Crystal record: Rb3K3Au2O2 (P-4m2)

The starting structure is that of K3AuO (Pm-3m), with half of the K replaced by Rb in one ordered arrangement.

We optimised the atoms and lattice with plane-wave PBE in VASP, keeping the symmetry. We then ran the hybrid PBE0@PBE (GPAW) and r2SCAN (VASP) on the result. For comparison we relaxed it with the machine-learned potential SevenNet-l3i5.

Computing times, on virtual CPUs of a shared server
Method | k-points | One run
PBE (VASP) | 5×5×3 | not given
r2SCAN (VASP) | 5×5×3 | not given
PBE0@PBE (GPAW) | 3×3×2 | 2.4 min on 6 CPUs
SevenNet-l3i5 | n/a | under 1 s on 1 CPU
One run is the wall time to compute the 10-atom cell from scratch, at fixed geometry with those k-points, plus any analysis of its bands, orbitals and charges, which differs between methods.

A review of the runs doubts the band gap from PBE0@PBE (GPAW), as the step to a band edge, which was taken from another method's bands, may not hold here.

Band gap (eV): PBE gives 0.22, PBE0@PBE gives 2.25, r2SCAN gives 0.40
Formation energy (eV/atom): PBE gives −0.719, SevenNet-l3i5 gives −0.741
Volume per atom (Å³): PBE gives 32.83, SevenNet-l3i5 gives 32.76
Bulk modulus (GPa): SevenNet-l3i5 gives 18
Highest TO phonon at Γ (cm⁻¹): PBE gives 274, SevenNet-l3i5 gives 255

The PBE gap is so narrow that the bands may be crossed or inverted.

At 0 K, PBE finds no imaginary vibration at the zone centre.

The crystal is tetragonal (P-4m2). Its primitive cell in POSCAR format:
Rb3K3Au2O2
1.0
3.8751 0 3.8751
3.8751 0 -3.8751
0 10.9314 0
O K Rb Au
2 3 3 2
Direct
0.5 0.5 0.2579
0.5 0.5 0.7421
0 0.5 0.2585
0.5 0.5 0.5
0.5 0 0.7415
0.5 0.5 0
0.5 0 0.2536
0 0.5 0.7464
0 0 0
0 0 0.5